Relaxed structures: Co

In pure Co, one Co atom in 27 was replaced by Cu or Ag. All runs used one cell of 27 atoms, in which the atoms and the lattice relaxed.

Cu substituting for Co in Co (Fm-3m), 1 in 27, spin-polarized, relaxed in PBE (Quantum ESPRESSO):
{"group": "Fm-3m", "cell": {"a": 10.56}, "sites": [["Co", "24e", 0, 0, 0.3331], ["Co", "32f", 0.1667, 0.1667, 0.3333], ["Co", "48h", 0, 0.1683, 0.1683], ["Cu", "4a", 0, 0, 0]]}

Ag substituting for Co in Co (Fm-3m), 1 in 27, spin-polarized, relaxed in PBE (Quantum ESPRESSO):
{"group": "Fm-3m", "cell": {"a": 10.631}, "sites": [["Ag", "4a", 0, 0, 0], ["Co", "24e", 0, 0, 0.3327], ["Co", "32f", 0.1668, 0.1668, 0.3332], ["Co", "48h", 0, 0.1714, 0.1714]]}

Ag substituting for Co in Co (Fm-3m), 1 in 27, spin-polarized, relaxed in r2SCAN (GPAW):
{"group": "Fm-3m", "cell": {"a": 10.641}, "sites": [["Ag", "4a", 0, 0, 0], ["Co", "24e", 0, 0, 0.3331], ["Co", "32f", 0.1669, 0.1669, 0.3331], ["Co", "48h", 0, 0.1706, 0.1706]]}
